Computed properties of NaGaSbH (P63mc)

NaGaSbH was modelled from NaAlPH (P63mc) by replacing Al by Ga, then replacing P by Sb.

How was it computed?
We optimised the atoms and lattice with plane-wave r2SCAN in VASP, keeping the symmetry. We then ran the hybrid HSE06 (VASP) on the result. For comparison we relaxed it with PBEsol (VASP) and the machine-learned potential SevenNet-l3i5.

Computing times, on virtual CPUs of a shared AMD EPYC server
Method | k-points | One run
r2SCAN (VASP) | 8×8×2 | not given
PBEsol (VASP) | 8×8×2 | not given
SCAN (GPAW) | 8×8×2 | 2.2 min on 4 CPUs
DSH (VASP) | 4×4×1 | not given
HSE06 (VASP) | 4×4×1 | not given
HSE06+BSE (VASP) | 10×10×3 | not given
SevenNet-l3i5 | n/a | under 1 s on 1 CPU
One run is the wall time to compute the 8-atom cell from scratch, at fixed geometry with those k-points, plus any analysis of its bands, orbitals and charges, which differs between methods. One run of DSH (VASP) leaves out the run for its permittivity. The time of a method with +BSE in its name includes its semilocal bands and screening, but not the run whose gap it borrows.

Spin-orbit coupling is left out of the properties listed below, though the crystal holds Sb. Optical values are for the mean permittivity over polarisations, from direct transitions, broadened by 0.1 eV or more, and lack excitons, local fields and phonons. They have a k-mesh of their own (16×16×4), which can leave them a few per cent off. For HSE06 they come from the transitions of r2SCAN, all moved by the difference between the direct gaps, which can jump by a few tenths of an eV where that gap changes its k-point or its bands. The onset of absorption is not the band gap. In tests on known crystals, it was typically 23% too low in PBEsol and 8% too low in r2SCAN, but 9% too high with the hybrid HSE06. In tests on transparent crystals, the index at 589 nm was typically 11% too high in PBEsol and 6% too high in r2SCAN, and 3 or 4% off with the hybrid HSE06. In tests on known crystals, the index and extinction at 193 nm were typically 0.1 off, and at times 0.6. A method whose gap is too narrow can find absorption in a crystal that is really transparent at that wavelength.

Where are the atoms?
The crystal is hexagonal (P63mc). Its primitive cell in fractional coordinates:
a, b, c = 4.258, 4.258, 11.154 Å; α, β, γ = 90°, 90°, 120°
H 0 0 0.0777
H 0 0 0.5777
Na 0.3333 0.6667 0.0161
Na 0.6667 0.3333 0.5161
Ga 0 0 0.2236
Ga 0 0 0.7236
Sb 0.3333 0.6667 0.3133
Sb 0.6667 0.3333 0.8133

Na has 3 H at 2.55 Å; Ga has 1 H at 1.63 and 3 Sb at 2.65 Å.

What does the calculation predict?
Property | r2SCAN | HSE06 | PBEsol | SevenNet-l3i5
Band gap (eV) | 1.35 | 1.64 | 0.93 | n/a
Formation energy (eV/atom) | −0.332 | n/a | −0.232 | −0.230
Volume per atom (Å³) | 21.89 | n/a | 21.59 | 22.54
Onset of strong absorption (10 per μm), in eV | 2.42 | 2.28 | 2.05 | n/a
Reflectance at 589 nm (%) | 30.6 | 30.3 | 38.1 | n/a
Refractive index at 589 nm | 3.42 | 3.41 | 4.16 | n/a
Extinction coefficient at 193 nm | 2.36 | 2.22 | 2.18 | n/a
Bulk modulus (GPa) | n/a | n/a | n/a | 21

In r2SCAN the valence edge is mainly Sb p and Ga p.

What is known of its stability?
At 0 K, PBEsol finds no imaginary vibration at the zone centre.